Relaxed structures: La8RhGe5

One point defect at a time was put into La8RhGe5: Rh-on-La antisite (9-fold site); N interstitial. The perfect cell has 28 atoms. Its lattice was held, and the atoms relaxed.

La8RhGe5 (I-4), relaxed in r2SCAN:
{"group": "I-4", "cell": {"a": 9.265, "c": 9.492}, "sites": [["Ge", "2d", 0, 0.5, 0.75], ["Ge", "8g", 0.1205, 0.2509, 0.3742], ["La", "8g", 0.0625, 0.3002, 0.0561], ["La", "8g", 0.067, 0.1837, 0.6838], ["Rh", "2a", 0, 0, 0]]}

La8RhGe5 (I-4), relaxed in PBEsol:
{"group": "I-4", "cell": {"a": 9.124, "c": 9.251}, "sites": [["Ge", "2d", 0, 0.5, 0.75], ["Ge", "8g", 0.1199, 0.2516, 0.3744], ["La", "8g", 0.0663, 0.3036, 0.0519], ["La", "8g", 0.0691, 0.1794, 0.6888], ["Rh", "2a", 0, 0, 0]]}

A neutral Rh-on-La antisite (9-fold site) in La8RhGe5 (I-4), 28-atom cell, relaxed in r2SCAN:
28
Lattice="0 9.2649 0 9.2649 0 0 0 0 -9.4924" pbc="T T T"
Rh 9.187 9.099 -9.277
La 0.541 6.198 -8.898
Ge 2.245 3.436 -8.341
Ge 6.863 5.731 -8.284
La 3.936 6.337 -7.749
La 5.276 2.901 -7.546
Ge 4.596 9.229 -7.03
La 1.667 0.732 -6.462
La 7.532 8.578 -6.452
Ge 1.042 7.046 -5.927
Ge 8.123 2.276 -5.832
La 1.86 4.119 -5.277
La 7.449 5.25 -5.222
Rh 4.638 4.586 -4.664
La 3.934 7.271 -4.215
La 5.514 1.672 -3.994
Rh 0.162 2.571 -3.745
Ge 2.304 1.315 -3.474
Ge 6.789 7.926 -3.51
La 0.459 7.993 -2.925
Ge 9.262 4.716 -2.529
La 2.925 3.983 -1.789
La 6.285 5.172 -1.726
Ge 3.454 6.941 -1.165
Ge 5.591 2.245 -1.003
La 6.501 8.636 -0.481
La 2.869 0.559 -0.441
La 8.706 2.455 -0.187

A neutral Rh-on-La antisite (9-fold site) in La8RhGe5 (I-4), 28-atom cell, relaxed in PBEsol:
28
Lattice="0 9.1242 0 9.1242 0 0 0 0 -9.2514" pbc="T T T"
Rh 9.096 8.905 -9.04
La 0.539 6.079 -8.725
Ge 2.215 3.387 -8.137
Ge 6.741 5.631 -8.067
La 3.832 6.209 -7.496
La 5.189 2.889 -7.297
Ge 4.537 9.086 -6.846
La 1.624 0.724 -6.334
La 7.458 8.44 -6.34
Ge 8.038 2.28 -5.805
Ge 1.028 6.923 -5.767
La 1.824 4.03 -5.134
La 7.338 5.181 -5.063
Rh 4.623 4.484 -4.484
La 3.825 7.283 -4.117
La 5.507 1.7 -3.916
Rh 0.144 2.489 -3.643
Ge 2.305 1.238 -3.393
Ge 6.669 7.858 -3.432
La 0.441 7.885 -2.807
Ge 9.119 4.664 -2.446
La 2.899 3.9 -1.799
La 6.14 5.098 -1.72
Ge 3.419 6.832 -1.134
Ge 5.489 2.204 -0.946
La 6.35 8.477 -0.452
La 2.801 0.55 -0.382
La 8.55 2.434 -0.174

A neutral N interstitial in La8RhGe5 (I-4), 28-atom cell, relaxed in r2SCAN:
29
Lattice="0 9.2649 0 9.2649 0 0 0 0 -9.4924" pbc="T T T"
La 8.753 2.553 -9.002
La 0.549 6.564 -8.962
N 0.405 0.079 -8.704
Ge 2.313 3.474 -8.307
Ge 6.938 5.862 -8.204
La 5.28 2.964 -7.735
La 3.988 6.303 -7.673
Ge 4.711 0.002 -7.016
La 1.701 0.515 -6.61
La 7.696 8.726 -6.641
Ge 8.165 2.389 -5.999
Ge 1.158 6.837 -5.971
La 1.865 3.96 -5.286
La 7.466 5.252 -5.254
Rh 4.658 4.645 -4.773
La 5.219 1.977 -4.211
La 4.192 7.523 -4.174
Ge 2.348 1.095 -3.551
Ge 7.094 8.214 -3.346
La 8.615 1.722 -3.088
La 0.793 7.449 -3.07
Ge 0.054 4.585 -2.31
La 2.996 3.99 -1.727
La 6.481 5.39 -1.653
Ge 5.791 2.469 -1.181
Ge 3.434 6.966 -1.175
Rh 8.611 8.885 -0.969
La 2.488 0.547 -0.508
La 5.947 8.771 -0.541

A neutral N interstitial in La8RhGe5 (I-4), 28-atom cell, relaxed in PBEsol:
29
Lattice="0 9.1242 0 9.1242 0 0 0 0 -9.2514" pbc="T T T"
La 8.582 2.534 -8.833
La 0.599 6.402 -8.752
N 0.353 0.048 -8.454
Ge 2.26 3.422 -8.106
Ge 6.856 5.746 -7.985
La 5.211 2.961 -7.496
La 3.931 6.165 -7.445
Ge 4.632 0.01 -6.844
La 7.633 8.601 -6.579
La 1.658 0.524 -6.432
Ge 8.044 2.388 -5.862
Ge 1.152 6.716 -5.816
La 1.809 3.868 -5.127
La 7.367 5.234 -5.05
Rh 4.58 4.592 -4.645
La 5.192 1.889 -4.141
La 4.101 7.404 -4.104
Ge 2.322 1.079 -3.436
Ge 6.992 8.099 -3.281
La 8.459 1.701 -2.994
La 0.815 7.375 -2.968
Ge 0.057 4.533 -2.231
La 2.984 3.878 -1.746
La 6.365 5.383 -1.631
Ge 5.723 2.469 -1.165
Ge 3.382 6.819 -1.142
Rh 8.44 8.706 -0.917
La 5.794 8.662 -0.529
La 2.446 0.532 -0.434
